Crystal record: Ru2Co3Ni5Ag6 (P1)

This crystal was built from RuCo4Ag3 (Cm; itself made from Co by substitution) by replacing 62.5% of the Co by Ni in an ordered pattern.

We optimised the atoms and lattice with plane-wave PBEsol. We then ran the hybrid HSE06 on the result. For comparison we relaxed it with the machine-learned potential PET-OMat-S.

Computing times, on virtual CPUs of a shared AMD EPYC server
Method | k-points | One run
PBEsol | 7×7×4 | 3 min on 6 CPUs
r2SCAN | 7×7×4 | 2.5 min on 8 CPUs
HSE06 | 7×7×4 | 17 min on 16 CPUs
PET-OMat-S | n/a | under 1 s on 1 CPU
One run is the wall time to compute the 16-atom cell from scratch, at fixed geometry with those k-points, plus any analysis of its bands, orbitals and charges, which differs between methods.

HSE06 tends to make a metal's bands too wide and its moments too large, so a GGA is often nearer to measurement. The spins were started parallel, and another order may lie lower.

The crystal is triclinic (P1). Its primitive cell in POSCAR format:
Ru2Co3Ni5Ag6
1.0
-4.6411 -1.3107 -0.4019
0.0003 -5.2437 -0.0004
1.1504 1.3114 8.761
Ni Co Ru Ag
5 3 2 6
Direct
0.0508 0.9331 0.7715
0.7221 0.7102 0.5731
0.7229 0.2142 0.5684
0.7657 0.7855 0.9141
0.7709 0.2888 0.9192
0.0486 0.4251 0.7687
0.4644 0.0757 0.7284
0.4585 0.5586 0.7286
0.5459 0.4489 0.3259
0.5475 0.9408 0.3262
0.1495 0.8322 0.4776
0.1492 0.3312 0.4726
0.9501 0.5593 0.1837
0.9493 0.0587 0.1851
0.3503 0.6694 0.0273
0.3543 0.1684 0.0297

Formation energy (eV/atom): PBEsol gives 0.319, PET-OMat-S gives 0.311
Spin moment per atom (μB): PBEsol gives 0.53, HSE06 gives 0.92
Volume per atom (Å³): PBEsol gives 13.17, PET-OMat-S gives 13.82
Bulk modulus (GPa): PET-OMat-S gives 139

It has no band gap in PBEsol, and the states at the Fermi level are mainly Ni d, Co d and Ru d. It has none in HSE06 either.

At 0 K, PET-OMat-S finds no imaginary vibration in a supercell of 64 atoms. In PBEsol it is unstable against its elements.